Relaxed structures: In2AlN3

In In2AlN3, every Al atom was replaced by B, Sc or Ga. Each began in the structure of In2AlN3, and the atoms and the lattice relaxed within its symmetry.

In2AlN3 (P3m1), relaxed in rSCAN (VASP):
{"group": "P3m1", "cell": {"a": 3.387, "c": 16.669}, "sites": [["Al", "1a", 0, 0, 0.341], ["Al", "1a", 0, 0, 0.6637], ["In", "1a", 0, 0, 0.0008], ["In", "1c", "2/3", "1/3", 0.1784], ["In", "1c", "2/3", "1/3", 0.501], ["In", "1c", "2/3", "1/3", 0.8235], ["N", "1a", 0, 0, 0.1298], ["N", "1a", 0, 0, 0.4525], ["N", "1a", 0, 0, 0.7753], ["N", "1c", "2/3", "1/3", 0.3096], ["N", "1c", "2/3", "1/3", 0.6321], ["N", "1c", "2/3", "1/3", 0.9524]]}

In2ScN3 (P3m1), relaxed in r2SCAN (VASP):
{"group": "P3m1", "cell": {"a": 3.55, "c": 16.742}, "sites": [["In", "1a", 0, 0, 0.9996], ["In", "1c", "2/3", "1/3", 0.1704], ["In", "1c", "2/3", "1/3", 0.4997], ["In", "1c", "2/3", "1/3", 0.8288], ["N", "1a", 0, 0, 0.1299], ["N", "1a", 0, 0, 0.4588], ["N", "1a", 0, 0, 0.7878], ["N", "1c", "2/3", "1/3", 0.3006], ["N", "1c", "2/3", "1/3", 0.6299], ["N", "1c", "2/3", "1/3", 0.9592], ["Sc", "1a", 0, 0, 0.3332], ["Sc", "1a", 0, 0, 0.6622]]}

In2ScN3 (P3m1), relaxed in PBEsol (VASP):
{"group": "P3m1", "cell": {"a": 3.535, "c": 16.666}, "sites": [["In", "1a", 0, 0, 0.9995], ["In", "1c", "2/3", "1/3", 0.1709], ["In", "1c", "2/3", "1/3", 0.4998], ["In", "1c", "2/3", "1/3", 0.8283], ["N", "1a", 0, 0, 0.13], ["N", "1a", 0, 0, 0.4586], ["N", "1a", 0, 0, 0.7871], ["N", "1c", "2/3", "1/3", 0.3014], ["N", "1c", "2/3", "1/3", 0.6302], ["N", "1c", "2/3", "1/3", 0.9589], ["Sc", "1a", 0, 0, 0.3334], ["Sc", "1a", 0, 0, 0.6618]]}

In2ScN3 (P3m1), relaxed in rSCAN (VASP):
{"group": "P3m1", "cell": {"a": 3.543, "c": 16.733}, "sites": [["In", "1a", 0, 0, 0.9996], ["In", "1c", "2/3", "1/3", 0.1703], ["In", "1c", "2/3", "1/3", 0.4998], ["In", "1c", "2/3", "1/3", 0.8289], ["N", "1a", 0, 0, 0.1297], ["N", "1a", 0, 0, 0.4587], ["N", "1a", 0, 0, 0.7878], ["N", "1c", "2/3", "1/3", 0.3005], ["N", "1c", "2/3", "1/3", 0.6299], ["N", "1c", "2/3", "1/3", 0.959], ["Sc", "1a", 0, 0, 0.3334], ["Sc", "1a", 0, 0, 0.6625]]}

In2GaN3 (P3m1), relaxed in r2SCAN (VASP):
{"group": "P3m1", "cell": {"a": 3.428, "c": 16.777}, "sites": [["Ga", "1a", 0, 0, 0.3397], ["Ga", "1a", 0, 0, 0.6646], ["In", "1a", 0, 0, 0.0004], ["In", "1c", "2/3", "1/3", 0.1757], ["In", "1c", "2/3", "1/3", 0.5006], ["In", "1c", "2/3", "1/3", 0.8253], ["N", "1a", 0, 0, 0.129], ["N", "1a", 0, 0, 0.4547], ["N", "1a", 0, 0, 0.7796], ["N", "1c", "2/3", "1/3", 0.3058], ["N", "1c", "2/3", "1/3", 0.6307], ["N", "1c", "2/3", "1/3", 0.9538]]}

In2GaN3 (P3m1), held on the lattice of In2AlN3, relaxed in r2SCAN (VASP):
{"group": "P3m1", "cell": {"a": 3.391, "c": 16.686}, "sites": [["Ga", "1a", 0, 0, 0.3396], ["Ga", "1a", 0, 0, 0.6644], ["In", "1a", 0, 0, 0.0008], ["In", "1c", "2/3", "1/3", 0.1762], ["In", "1c", "2/3", "1/3", 0.5009], ["In", "1c", "2/3", "1/3", 0.8256], ["N", "1a", 0, 0, 0.1288], ["N", "1a", 0, 0, 0.4544], ["N", "1a", 0, 0, 0.7792], ["N", "1c", "2/3", "1/3", 0.3059], ["N", "1c", "2/3", "1/3", 0.6306], ["N", "1c", "2/3", "1/3", 0.9536]]}

In2GaN3 (P3m1), held on the lattice of In2AlN3, relaxed in PBEsol (VASP):
{"group": "P3m1", "cell": {"a": 3.385, "c": 16.653}, "sites": [["Ga", "1a", 0, 0, 0.3395], ["Ga", "1a", 0, 0, 0.6643], ["In", "1a", 0, 0, 0.0009], ["In", "1c", "2/3", "1/3", 0.1763], ["In", "1c", "2/3", "1/3", 0.5011], ["In", "1c", "2/3", "1/3", 0.8257], ["N", "1a", 0, 0, 0.1288], ["N", "1a", 0, 0, 0.4543], ["N", "1a", 0, 0, 0.7791], ["N", "1c", "2/3", "1/3", 0.3059], ["N", "1c", "2/3", "1/3", 0.6306], ["N", "1c", "2/3", "1/3", 0.9536]]}
